Crystal record: ZrSiCSn (Pmm2)

This crystal was modelled from GeSiCSn (Pmm2; itself made from SiC by substitution) by replacing Ge by Zr.

Method
The geometry is from PBEsol (GPAW, 550 eV cutoff) under symmetry constraints. Single-point runs followed with r2SCAN (VASP). Values from the machine-learned potential PET-OMat-S follow a separate relaxation.

Computing times, on virtual CPUs of a shared server
Method | k-points | One run
PBEsol (GPAW) | 9×11×6 | 89 s on 2 CPUs
r2SCAN (VASP) | 9×11×6 | not given
PET-OMat-S | n/a | under 1 s on 1 CPU
One run is the wall time to compute the 4-atom cell from scratch, at fixed geometry with those k-points, plus any analysis of its bands, orbitals and charges, which differs between methods.

The cell's proportions changed by 66% as it relaxed. A machine-learned potential finds that this structure, once disturbed, distorts and gains at least 221 meV per atom. The density of states is a broadened average over interpolated bands, and can be 20% or more from the value at the Fermi level itself. The formation energy's elemental references include diamond-cubic C. The Fermi velocity is from interpolated bands, which at times puts it 10 to 20% too low.

Structure
data_ZrSiCSn
_symmetry_space_group_name_H-M 'Pmm2'
_symmetry_Int_Tables_number 25
_cell_length_a 3.036
_cell_length_b 3.207
_cell_length_c 7.427
_cell_angle_alpha 90
_cell_angle_beta 90
_cell_angle_gamma 90
loop_
_atom_site_label
_atom_site_fract_x
_atom_site_fract_y
_atom_site_fract_z
C1 0 0 0.0256
Si1 0.5 0 0.1681
Zr1 0.5 0.5 0.479
Sn1 0 0.5 0.8272

Properties
Formation energy (eV/atom): PBEsol gives 0.305, PET-OMat-S gives 0.328
Volume per atom (Å³): PBEsol gives 18.08, PET-OMat-S gives 18.84
Density of states at E_F (states/eV per atom): PBEsol gives 0.66, r2SCAN gives 0.60
Mean Fermi velocity (10⁵ m/s): PBEsol gives 3.5, r2SCAN gives 3.8

It has no band gap in PBEsol, and the states at the Fermi level are mainly Zr d.

Stability
At 0 K, PET-OMat-S finds it unstable, with imaginary vibration at the zone centre (down to 51i cm⁻¹). In PBEsol it is unstable against its elements.